Relaxed structures: Pd3Sn4

In Pd3Sn4, a fraction x of the Pd atoms was replaced by Pt. Every composition used one cell of 7 atoms with 3 of these sites, and the atoms and the lattice relaxed.

Pd3Sn4 (C2/m), relaxed in SG4 (VASP):
{"group": "C2/m", "cell": {"a": 12.602, "b": 4.208, "c": 5.488, "beta": 104.86}, "sites": [["Pd", "2a", 0, 0, 0], ["Pd", "4i", 0.218, 0, 0.3262], ["Sn", "4i", 0.0693, 0.5, 0.321], ["Sn", "4i", 0.1724, 0, 0.8104]]}

Pd3Sn4 (C2/m), relaxed in HSE06 (our DFT code):
{"group": "C2/m", "cell": {"a": 12.696, "b": 4.233, "c": 5.484, "beta": 104.03}, "sites": [["Pd", "2a", 0, 0, 0], ["Pd", "4i", 0.2166, 0, 0.3265], ["Sn", "4i", 0.0694, 0.5, 0.3206], ["Sn", "4i", 0.1736, 0, 0.8119]]}

Pd2PtSn4 (C2/m), relaxed in r2SCAN (our DFT code):
{"group": "C2/m", "cell": {"a": 12.756, "b": 4.213, "c": 5.538, "beta": 103.65}, "sites": [["Pd", "4i", 0.219, 0, 0.3279], ["Pt", "2a", 0, 0, 0], ["Sn", "4i", 0.0679, 0.5, 0.3197], ["Sn", "4i", 0.1749, 0, 0.8174]]}

Pd2PtSn4 (C2/m), relaxed in PBEsol (our DFT code):
{"group": "C2/m", "cell": {"a": 12.648, "b": 4.204, "c": 5.507, "beta": 104.24}, "sites": [["Pd", "4i", 0.2187, 0, 0.3275], ["Pt", "2a", 0, 0, 0], ["Sn", "4i", 0.0683, 0.5, 0.3205], ["Sn", "4i", 0.1742, 0, 0.8141]]}

Pd2PtSn4 (C2/m), relaxed in SG4 (VASP):
{"group": "C2/m", "cell": {"a": 12.617, "b": 4.204, "c": 5.501, "beta": 104.59}, "sites": [["Pd", "4i", 0.2187, 0, 0.3276], ["Pt", "2a", 0, 0, 0], ["Sn", "4i", 0.068, 0.5, 0.3204], ["Sn", "4i", 0.1737, 0, 0.8128]]}

Pd2PtSn4 (C2/m), relaxed in HSE06 (our DFT code):
{"group": "C2/m", "cell": {"a": 12.704, "b": 4.203, "c": 5.524, "beta": 103.56}, "sites": [["Pd", "4i", 0.2174, 0, 0.3278], ["Pt", "2a", 0, 0, 0], ["Sn", "4i", 0.0673, 0.5, 0.3184], ["Sn", "4i", 0.1745, 0, 0.8156]]}

PdPt2Sn4 (Cm), relaxed in PBEsol (our DFT code):
{"group": "Cm", "cell": {"a": 12.602, "b": 4.221, "c": 5.541, "beta": 104.65}, "sites": [["Pd", "2a", 0.2212, 0, 0.3209], ["Pt", "2a", 0.0004, 0, 0.0012], ["Pt", "2a", 0.278, 0.5, 0.6733], ["Sn", "2a", 0.0682, 0.5, 0.3222], ["Sn", "2a", 0.174, 0, 0.8142], ["Sn", "2a", 0.3275, 0.5, 0.1884], ["Sn", "2a", 0.4306, 0, 0.6799]]}

PdPt2Sn4 (Cm), relaxed in SG4 (VASP):
{"group": "Cm", "cell": {"a": 12.572, "b": 4.224, "c": 5.526, "beta": 104.82}, "sites": [["Pd", "2a", 0.2205, 0, 0.3214], ["Pt", "2a", 0.0004, 0, 0.001], ["Pt", "2a", 0.2788, 0.5, 0.6731], ["Sn", "2a", 0.0679, 0.5, 0.3218], ["Sn", "2a", 0.1738, 0, 0.8126], ["Sn", "2a", 0.3277, 0.5, 0.1898], ["Sn", "2a", 0.431, 0, 0.6804]]}

Pt3Sn4 (C2/m), relaxed in SG4 (VASP):
{"group": "C2/m", "cell": {"a": 12.566, "b": 4.218, "c": 5.576, "beta": 105.14}, "sites": [["Pt", "2a", 0, 0, 0], ["Pt", "4i", 0.2238, 0, 0.3207], ["Sn", "4i", 0.069, 0.5, 0.322], ["Sn", "4i", 0.172, 0, 0.8122]]}

Pt3Sn4 (C2/m), relaxed in HSE06 (our DFT code):
{"group": "C2/m", "cell": {"a": 12.593, "b": 4.231, "c": 5.595, "beta": 104.51}, "sites": [["Pt", "2a", 0, 0, 0], ["Pt", "4i", 0.2243, 0, 0.3208], ["Sn", "4i", 0.0694, 0.5, 0.3226], ["Sn", "4i", 0.173, 0, 0.8149]]}
